Cu2CdGeTe4 (P1)

This crystal was derived from Cu2CdGeTe4 (I-42m) by rearranging the Cu and Ge atoms into a pattern of space group P1.

Structure relaxed by r2SCAN in the program VASP. Relaxed separately: PBEsol (Quantum ESPRESSO) and the machine-learned potential MACE-MPA-0.

Computing times, on virtual CPUs of a shared Intel Xeon server
Method | k-points | One run
r2SCAN (VASP) | 5×5×4 | not given
r2SCAN (GPAW) | 5×5×4 | 11 min on 8 CPUs
PBEsol (Quantum ESPRESSO) | 5×5×4 | not given
HSE06 (VASP) | 3×3×2 | not given
MACE-MPA-0 | n/a | under 1 s on 1 CPU
One run is the wall time to compute the 16-atom cell from scratch, at fixed geometry with those k-points, plus any analysis of its bands, orbitals and charges, which differs between methods.

The density of states is a broadened average over interpolated bands, and can be 20% or more from the value at the Fermi level itself.

The crystal is triclinic, P1 (No. 1), with a = 7.467 Å, b = 7.522 Å, c = 8.719 Å, α = 89.7°, β = 89.8°, γ = 71.2°. Its sites are Cu (0.014, 0.499, 0.248), (0.479, 0.004, 0.752), (0.494, 0.007, 0.244), (0.496, 0.507, 0.001); Ge (0.011, 0.490, 0.756), (0.007, 0.990, 0.497); Cd (0.025, 0.001, 0.012), (0.470, 0.503, 0.489); Te (0.858, 0.399, 0.011), (0.378, 0.899, 0.497), (0.857, 0.861, 0.263), (0.388, 0.363, 0.770), (0.413, 0.862, 0.001), (0.887, 0.370, 0.488), (0.374, 0.364, 0.225), (0.849, 0.882, 0.745).

Method | Formation energy (eV/atom) | Volume per atom (Å³) | Bulk modulus (GPa) | Density of states within 0.4 eV of E_F (states/eV per atom)
r2SCAN | −0.173 | 28.98 | n/a | 0.34
PBEsol | −0.063 | 28.34 | n/a | 0.37
MACE-MPA-0 | −0.165 | 30.09 | 38 | n/a

It has no band gap in r2SCAN, and the states at the Fermi level are mainly Te p and Cu d.

A sample of this composition has been made, with a cell that fits I-42m (quoted by Sarmadian et al., 2016).

At 0 K, MACE-MPA-0 finds no imaginary vibration at the zone centre. In r2SCAN another ordering, of space group Fmm2, lies 61 meV/atom lower.